Ni5S (C2/m)

Ni5S was built from Pd5Se (C2/m) by replacing Se by S, then replacing Pd by Ni.

How was it computed?
The geometry is from PBEsol (our DFT code, 420 eV cutoff) under symmetry constraints. Values from the hybrid HSE06 (our DFT code) and r2SCAN (our DFT code) follow a separate relaxation.

Computing times, on virtual CPUs of a shared AMD EPYC server
Method | k-points | One run
PBEsol (our DFT code) | 10×10×8 | 51 s on 1 CPU
r2SCAN (our DFT code) | 10×10×8 | 41 s on 1 CPU
mBEEF (VASP) | 10×10×8 | not given
HISS (our DFT code) | 8×8×7 | 73 s on 4 CPUs
HSE06 (our DFT code) | 8×8×7 | 69 s on 4 CPUs
RPA@r2SCAN (VASP) | n/a | not given
PBEsol+DMFT (w2dynamics) | 10×10×10 | not given
One run is the wall time to compute the 6-atom cell from scratch, at fixed geometry with those k-points, plus any analysis of its bands, orbitals and charges, which differs between methods. The RPA's time for a cell covers about twenty starts of its program, on the primitive cell and several k-meshes, which count as one run. DMFT's k-points and times are for primitive cells, which can have fewer atoms, and one run covers its bands and all the iterations of its loop.

A machine-learned potential finds that this structure, once disturbed, distorts and gains at least 32 meV per atom. The properties listed below are for a state with no moment on Ni. The formation energy's elemental references include the S8 molecule. HSE06 tends to make a metal's bands too wide and its moments too large, so a GGA is often nearer to measurement. The density of states is a broadened average over interpolated bands, and can be 20% or more from the value at the Fermi level itself. A review of the runs doubts the formation energy, density of states and volume per atom from HSE06 (our DFT code) and HISS (our DFT code), as a missing or small moment may come from starting with too little spin, or none.

Where are the atoms?
The crystal is monoclinic (C2/m). Its primitive cell in fractional coordinates:
a, b, c = 4.471, 4.471, 4.793 Å; α, β, γ = 117.81°, 117.81°, 50.29°
S 0 0 0.5
Ni 0 0 0
Ni 0.2996 0.2996 0.6756
Ni 0.7004 0.7004 0.3244
Ni 0.366 0.366 0.2142
Ni 0.634 0.634 0.7858

What does the calculation predict?
Property | Method and value
Formation energy (eV/atom) | PBEsol gives −0.072, HSE06 gives 0.060, r2SCAN gives 0.025
Volume per atom (Å³) | PBEsol gives 10.52, HSE06 gives 10.65, r2SCAN gives 10.66
Bulk modulus (GPa) | PBEsol gives 208, r2SCAN gives 198
Density of states at E_F (states/eV per atom) | PBEsol gives 1.19, HSE06 gives 0.51, r2SCAN gives 1.10

It has no band gap in PBEsol, and the states at the Fermi level are mainly Ni d. It has none in HISS or HSE06 either. The machine-learned potential SevenNet-l3i5 has no result, as it relaxes the parent to another structure. Dynamical mean-field theory (PBEsol+DMFT in w2dynamics; U = 8.5 eV and J = 0.93 eV on Ni d; a static U of 3 eV on S p) describes the paramagnet at 600 K. Such results depend on U and J, and some true Mott insulators stay metals. The paramagnet is a Fermi liquid. It has a mass enhancement of 1.7 and no large unscreened d moment.

What is known of its stability?
At 0 K, PBEsol finds it unstable, with imaginary vibration at the zone centre (down to 93i cm⁻¹). The RPA's numerical error is about 5 meV per atom in a crystal with a clear gap and 15 in one without, or at times three times that, so it doesn't resolve smaller differences. Its formation energies count from magnetic elements whose own energies can be 0.1 to 0.2 eV per atom off. In RPA@r2SCAN (VASP), at the PBEsol geometry and so with some strain energy, this crystal's formation energy from the elements is 0.024 eV/atom.